Relaxed structures: H4MnO2Cl2

A uniaxial stress strained H4MnO2Cl2 along [001]. Positive strain is tensile. The atoms and the rest of the lattice relaxed, so that the only stress is the imposed one.

H4MnO2Cl2 (C2/m), -3% uniaxial strain along [001], spin-polarized, not the ground state, relaxed in r2SCAN (VASP):
{"group": "C2/m", "cell": {"a": 7.419, "b": 8.696, "c": 3.573, "beta": 98.18}, "sites": [["Cl", "4i", 0.2452, 0, 0.5597], ["H", "8j", 0.0848, 0.3114, 0.1589], ["Mn", "2a", 0, 0, 0], ["O", "4g", 0, 0.2448, 0]]}

H4MnO2Cl2 (C2/m), -3% uniaxial strain along [001], spin-polarized, not the ground state, relaxed in PBEsol (VASP):
{"group": "C2/m", "cell": {"a": 7.523, "b": 8.516, "c": 3.56, "beta": 100.26}, "sites": [["Cl", "4i", 0.2416, 0, 0.578], ["H", "8j", 0.0893, 0.3149, 0.1593], ["Mn", "2a", 0, 0, 0], ["O", "4g", 0, 0.2456, 0]]}

H4MnO2Cl2 (C2/m), -1.5% uniaxial strain along [001], spin-polarized, not the ground state, relaxed in r2SCAN (VASP):
{"group": "C2/m", "cell": {"a": 7.381, "b": 8.673, "c": 3.628, "beta": 98.46}, "sites": [["Cl", "4i", 0.2446, 0, 0.5601], ["H", "8j", 0.0845, 0.3118, 0.1594], ["Mn", "2a", 0, 0, 0], ["O", "4g", 0, 0.245, 0]]}

H4MnO2Cl2 (C2/m), -1.5% uniaxial strain along [001], spin-polarized, not the ground state, relaxed in PBEsol (VASP):
{"group": "C2/m", "cell": {"a": 7.485, "b": 8.502, "c": 3.615, "beta": 100.6}, "sites": [["Cl", "4i", 0.2409, 0, 0.5789], ["H", "8j", 0.0893, 0.3152, 0.1594], ["Mn", "2a", 0, 0, 0], ["O", "4g", 0, 0.2459, 0]]}

H4MnO2Cl2 (C2/m), +1.5% uniaxial strain along [001], spin-polarized, not the ground state, relaxed in r2SCAN (VASP):
{"group": "C2/m", "cell": {"a": 7.308, "b": 8.634, "c": 3.739, "beta": 99.21}, "sites": [["Cl", "4i", 0.2435, 0, 0.5622], ["H", "8j", 0.0838, 0.3122, 0.1607], ["Mn", "2a", 0, 0, 0], ["O", "4g", 0, 0.2451, 0]]}

H4MnO2Cl2 (C2/m), +1.5% uniaxial strain along [001], spin-polarized, not the ground state, relaxed in PBEsol (VASP):
{"group": "C2/m", "cell": {"a": 7.358, "b": 8.475, "c": 3.725, "beta": 100.86}, "sites": [["Cl", "4i", 0.241, 0, 0.5759], ["H", "8j", 0.0878, 0.3154, 0.1629], ["Mn", "2a", 0, 0, 0], ["O", "4g", 0, 0.2458, 0]]}

H4MnO2Cl2 (C2/m), +3% uniaxial strain along [001], spin-polarized, not the ground state, relaxed in r2SCAN (VASP):
{"group": "C2/m", "cell": {"a": 7.278, "b": 8.611, "c": 3.794, "beta": 99.6}, "sites": [["Cl", "4i", 0.2429, 0, 0.5631], ["H", "8j", 0.0836, 0.3124, 0.1609], ["Mn", "2a", 0, 0, 0], ["O", "4g", 0, 0.2452, 0]]}

H4MnO2Cl2 (C2/m), +3% uniaxial strain along [001], spin-polarized, not the ground state, relaxed in PBEsol (VASP):
{"group": "C2/m", "cell": {"a": 7.325, "b": 8.447, "c": 3.781, "beta": 101.2}, "sites": [["Cl", "4i", 0.2403, 0, 0.5765], ["H", "8j", 0.0878, 0.3157, 0.1628], ["Mn", "2a", 0, 0, 0], ["O", "4g", 0, 0.2459, 0]]}

H4MnO2Cl2 (C2/m), +3% uniaxial strain along [001], other dimensions held, spin-polarized, not the ground state, relaxed in r2SCAN (VASP):
{"group": "C2/m", "cell": {"a": 7.35, "b": 8.653, "c": 3.794, "beta": 99.1}, "sites": [["Cl", "4i", 0.2408, 0, 0.5622], ["H", "8j", 0.083, 0.312, 0.1588], ["Mn", "2a", 0, 0, 0], ["O", "4g", 0, 0.2452, 0]]}

H4MnO2Cl2 (C2/m), +3% uniaxial strain along [001], other dimensions held, spin-polarized, not the ground state, relaxed in PBEsol (VASP):
{"group": "C2/m", "cell": {"a": 7.449, "b": 8.483, "c": 3.781, "beta": 101.11}, "sites": [["Cl", "4i", 0.2371, 0, 0.5801], ["H", "8j", 0.0883, 0.3154, 0.1585], ["Mn", "2a", 0, 0, 0], ["O", "4g", 0, 0.2461, 0]]}
